Relaxed structures: HfZr4C2N3

In HfZr4C2N3, one Zr atom in 20 (site 3 of 4) was replaced by Ti or Ta. All runs used one cell of 50 atoms, in which the atoms and the lattice relaxed.

HfZr4C2N3 (I4mm), relaxed in r2SCAN:
{"group": "I4mm", "cell": {"a": 3.267, "c": 23.159}, "sites": [["C", "2a", 0, 0, 0.4006], ["C", "2a", 0, 0, 0.7984], ["Hf", "2a", 0, 0, 0.3002], ["N", "2a", 0, 0, 0.0014], ["N", "2a", 0, 0, 0.1996], ["N", "2a", 0, 0, 0.6], ["Zr", "2a", 0, 0, 0.1001], ["Zr", "2a", 0, 0, 0.4993], ["Zr", "2a", 0, 0, 0.7009], ["Zr", "2a", 0, 0, 0.8994]]}

HfZr4C2N3 (I4mm), relaxed in PBEsol:
{"group": "I4mm", "cell": {"a": 3.242, "c": 22.986}, "sites": [["C", "2a", 0, 0, 0.4006], ["C", "2a", 0, 0, 0.7986], ["Hf", "2a", 0, 0, 0.3], ["N", "2a", 0, 0, 0.0012], ["N", "2a", 0, 0, 0.1997], ["N", "2a", 0, 0, 0.6], ["Zr", "2a", 0, 0, 0.1001], ["Zr", "2a", 0, 0, 0.4997], ["Zr", "2a", 0, 0, 0.7004], ["Zr", "2a", 0, 0, 0.8997]]}

HfZr4C2N3 (I4mm), relaxed in HSE06:
{"group": "I4mm", "cell": {"a": 3.254, "c": 23.055}, "sites": [["C", "2a", 0, 0, 0.4009], ["C", "2a", 0, 0, 0.7984], ["Hf", "2a", 0, 0, 0.3002], ["N", "2a", 0, 0, 0.0014], ["N", "2a", 0, 0, 0.1994], ["N", "2a", 0, 0, 0.6], ["Zr", "2a", 0, 0, 0.1001], ["Zr", "2a", 0, 0, 0.4994], ["Zr", "2a", 0, 0, 0.7006], ["Zr", "2a", 0, 0, 0.8997]]}

HfZr4C2N3 (I4mm), relaxed in HISS:
{"group": "I4mm", "cell": {"a": 3.249, "c": 23.015}, "sites": [["C", "2a", 0, 0, 0.4009], ["C", "2a", 0, 0, 0.7983], ["Hf", "2a", 0, 0, 0.3003], ["N", "2a", 0, 0, 0.0015], ["N", "2a", 0, 0, 0.1993], ["N", "2a", 0, 0, 0.6], ["Zr", "2a", 0, 0, 0.1001], ["Zr", "2a", 0, 0, 0.4993], ["Zr", "2a", 0, 0, 0.7008], ["Zr", "2a", 0, 0, 0.8996]]}

Ti substituting for Zr (site 3 of 4) in HfZr4C2N3 (I4mm), 1 in 20, relaxed in r2SCAN:
{"group": "I4", "cell": {"a": 7.281, "c": 23.118}, "sites": [["C", "2a", 0, 0, 0.1993], ["C", "2a", 0, 0, 0.7992], ["C", "8c", 0.0982, 0.2926, 0.6996], ["C", "8c", 0.0999, 0.3003, 0.3013], ["Hf", "2a", 0, 0, 0.2994], ["Hf", "8c", 0.0997, 0.2989, 0.7991], ["N", "2a", 0, 0, 0.4003], ["N", "2a", 0, 0, 0.6], ["N", "2a", 0, 0, 0.9996], ["N", "8c", 0.0997, 0.3002, 0.0989], ["N", "8c", 0.0999, 0.2997, 0.9003], ["N", "8c", 0.1002, 0.3002, 0.5001], ["Ti", "2a", 0, 0, 0.7024], ["Zr", "2a", 0, 0, 0.1011], ["Zr", "2a", 0, 0, 0.4997], ["Zr", "2a", 0, 0, 0.8984], ["Zr", "8c", 0.0985, 0.297, 0.6014], ["Zr", "8c", 0.0998, 0.3, 0.3989], ["Zr", "8c", 0.1002, 0.3001, 0.0001], ["Zr", "8c", 0.1009, 0.3015, 0.2005]]}

Ti substituting for Zr (site 3 of 4) in HfZr4C2N3 (I4mm), 1 in 20, relaxed in PBEsol:
{"group": "I4", "cell": {"a": 7.226, "c": 22.945}, "sites": [["C", "2a", 0, 0, 0.1993], ["C", "2a", 0, 0, 0.799], ["C", "8c", 0.0982, 0.2923, 0.6996], ["C", "8c", 0.0999, 0.3003, 0.3011], ["Hf", "2a", 0, 0, 0.2997], ["Hf", "8c", 0.0998, 0.299, 0.7994], ["N", "2a", 0, 0, 0.4004], ["N", "2a", 0, 0, 0.6005], ["N", "2a", 0, 0, 0.9996], ["N", "8c", 0.0997, 0.3003, 0.099], ["N", "8c", 0.0999, 0.2997, 0.9002], ["N", "8c", 0.1001, 0.3001, 0.5001], ["Ti", "2a", 0, 0, 0.7017], ["Zr", "2a", 0, 0, 0.1006], ["Zr", "2a", 0, 0, 0.4999], ["Zr", "2a", 0, 0, 0.8988], ["Zr", "8c", 0.0988, 0.2974, 0.601], ["Zr", "8c", 0.0998, 0.3, 0.3994], ["Zr", "8c", 0.1001, 0.3001, 0.0001], ["Zr", "8c", 0.1005, 0.3015, 0.2002]]}

Ti substituting for Zr (site 3 of 4) in HfZr4C2N3 (I4mm), 1 in 20, relaxed in HSE06:
{"group": "I4", "cell": {"a": 7.252, "c": 23.014}, "sites": [["C", "2a", 0, 0, 0.199], ["C", "2a", 0, 0, 0.7991], ["C", "8c", 0.0981, 0.2921, 0.6993], ["C", "8c", 0.0999, 0.3003, 0.3013], ["Hf", "2a", 0, 0, 0.2995], ["Hf", "8c", 0.0998, 0.299, 0.7992], ["N", "2a", 0, 0, 0.4006], ["N", "2a", 0, 0, 0.6003], ["N", "2a", 0, 0, 0.9997], ["N", "8c", 0.0996, 0.3002, 0.0989], ["N", "8c", 0.0999, 0.2996, 0.9005], ["N", "8c", 0.1002, 0.3002, 0.5001], ["Ti", "2a", 0, 0, 0.702], ["Zr", "2a", 0, 0, 0.1009], ["Zr", "2a", 0, 0, 0.4999], ["Zr", "2a", 0, 0, 0.8987], ["Zr", "8c", 0.0985, 0.2971, 0.6012], ["Zr", "8c", 0.0998, 0.3, 0.3992], ["Zr", "8c", 0.1002, 0.3001, 0.0001], ["Zr", "8c", 0.1008, 0.3015, 0.2003]]}

Ti substituting for Zr (site 3 of 4) in HfZr4C2N3 (I4mm), 1 in 20, relaxed in HISS:
{"group": "I4", "cell": {"a": 7.24, "c": 22.973}, "sites": [["C", "2a", 0, 0, 0.199], ["C", "2a", 0, 0, 0.7991], ["C", "8c", 0.098, 0.2919, 0.6993], ["C", "8c", 0.0998, 0.3003, 0.3014], ["Hf", "2a", 0, 0, 0.2993], ["Hf", "8c", 0.0998, 0.299, 0.7991], ["N", "2a", 0, 0, 0.4006], ["N", "2a", 0, 0, 0.6002], ["N", "2a", 0, 0, 0.9997], ["N", "8c", 0.0996, 0.3002, 0.0989], ["N", "8c", 0.0999, 0.2996, 0.9006], ["N", "8c", 0.1002, 0.3002, 0.5001], ["Ti", "2a", 0, 0, 0.7022], ["Zr", "2a", 0, 0, 0.101], ["Zr", "2a", 0, 0, 0.4998], ["Zr", "2a", 0, 0, 0.8985], ["Zr", "8c", 0.0985, 0.2971, 0.6013], ["Zr", "8c", 0.0998, 0.3, 0.399], ["Zr", "8c", 0.1003, 0.3001, 0.0001], ["Zr", "8c", 0.1008, 0.3015, 0.2004]]}

Ta substituting for Zr (site 3 of 4) in HfZr4C2N3 (I4mm), 1 in 20, relaxed in r2SCAN:
{"group": "I4", "cell": {"a": 7.286, "c": 23.114}, "sites": [["C", "2a", 0, 0, 0.1993], ["C", "2a", 0, 0, 0.7986], ["C", "8c", 0.0983, 0.2925, 0.6997], ["C", "8c", 0.0999, 0.3003, 0.3014], ["Hf", "2a", 0, 0, 0.2996], ["Hf", "8c", 0.1005, 0.3, 0.7996], ["N", "2a", 0, 0, 0.4005], ["N", "2a", 0, 0, 0.6005], ["N", "2a", 0, 0, 0.9995], ["N", "8c", 0.0998, 0.3004, 0.0988], ["N", "8c", 0.0999, 0.2998, 0.9002], ["N", "8c", 0.1002, 0.3003, 0.5], ["Ta", "2a", 0, 0, 0.7028], ["Zr", "2a", 0, 0, 0.1007], ["Zr", "2a", 0, 0, 0.4999], ["Zr", "2a", 0, 0, 0.8983], ["Zr", "8c", 0.0988, 0.3011, 0.2005], ["Zr", "8c", 0.0994, 0.2981, 0.6007], ["Zr", "8c", 0.0996, 0.2999, 0.3992], ["Zr", "8c", 0.1, 0.2999, 0.9999]]}

Ta substituting for Zr (site 3 of 4) in HfZr4C2N3 (I4mm), 1 in 20, relaxed in PBEsol:
{"group": "I4", "cell": {"a": 7.233, "c": 22.94}, "sites": [["C", "2a", 0, 0, 0.5986], ["C", "2a", 0, 0, 0.9994], ["C", "8c", 0.0984, 0.2929, 0.4997], ["C", "8c", 0.0999, 0.3003, 0.1012], ["Hf", "2a", 0, 0, 0.0999], ["Hf", "8c", 0.1004, 0.2999, 0.5999], ["N", "2a", 0, 0, 0.2005], ["N", "2a", 0, 0, 0.4008], ["N", "2a", 0, 0, 0.7995], ["N", "8c", 0.0998, 0.3005, 0.899], ["N", "8c", 0.0999, 0.2998, 0.7001], ["N", "8c", 0.1001, 0.3003, 0.3], ["Ta", "2a", 0, 0, 0.502], ["Zr", "2a", 0, 0, 0.3001], ["Zr", "2a", 0, 0, 0.6988], ["Zr", "2a", 0, 0, 0.9002], ["Zr", "8c", 0.0987, 0.3011, 0.0002], ["Zr", "8c", 0.0996, 0.2985, 0.4004], ["Zr", "8c", 0.0997, 0.2999, 0.1997], ["Zr", "8c", 0.1, 0.2999, 0.7999]]}

Ta substituting for Zr (site 3 of 4) in HfZr4C2N3 (I4mm), 1 in 20, relaxed in HSE06:
{"group": "I4", "cell": {"a": 7.258, "c": 23.015}, "sites": [["C", "2a", 0, 0, 0.199], ["C", "2a", 0, 0, 0.7988], ["C", "8c", 0.0984, 0.293, 0.6994], ["C", "8c", 0.0999, 0.3003, 0.3014], ["Hf", "2a", 0, 0, 0.2997], ["Hf", "8c", 0.1004, 0.2999, 0.7997], ["N", "2a", 0, 0, 0.4007], ["N", "2a", 0, 0, 0.6005], ["N", "2a", 0, 0, 0.9995], ["N", "8c", 0.0998, 0.3004, 0.0988], ["N", "8c", 0.0999, 0.2998, 0.9005], ["N", "8c", 0.1001, 0.3003, 0.5], ["Ta", "2a", 0, 0, 0.7023], ["Zr", "2a", 0, 0, 0.1004], ["Zr", "2a", 0, 0, 0.5001], ["Zr", "2a", 0, 0, 0.8986], ["Zr", "8c", 0.0988, 0.3011, 0.2003], ["Zr", "8c", 0.0993, 0.2981, 0.6005], ["Zr", "8c", 0.0996, 0.2998, 0.3995], ["Zr", "8c", 0.0999, 0.2999, 0.9999]]}

Ta substituting for Zr (site 3 of 4) in HfZr4C2N3 (I4mm), 1 in 20, relaxed in HISS:
{"group": "I4", "cell": {"a": 7.245, "c": 22.977}, "sites": [["C", "2a", 0, 0, 0.199], ["C", "2a", 0, 0, 0.7988], ["C", "8c", 0.0984, 0.2928, 0.6994], ["C", "8c", 0.0999, 0.3003, 0.3015], ["Hf", "2a", 0, 0, 0.2995], ["Hf", "8c", 0.1004, 0.2999, 0.7995], ["N", "2a", 0, 0, 0.4008], ["N", "2a", 0, 0, 0.6005], ["N", "2a", 0, 0, 0.9995], ["N", "8c", 0.0998, 0.3004, 0.0988], ["N", "8c", 0.0999, 0.2998, 0.9006], ["N", "8c", 0.1002, 0.3004, 0.5], ["Ta", "2a", 0, 0, 0.7024], ["Zr", "2a", 0, 0, 0.1006], ["Zr", "2a", 0, 0, 0.5001], ["Zr", "2a", 0, 0, 0.8984], ["Zr", "8c", 0.0988, 0.301, 0.2004], ["Zr", "8c", 0.0993, 0.2981, 0.6007], ["Zr", "8c", 0.0996, 0.2998, 0.3993], ["Zr", "8c", 0.1, 0.2999, 0]]}
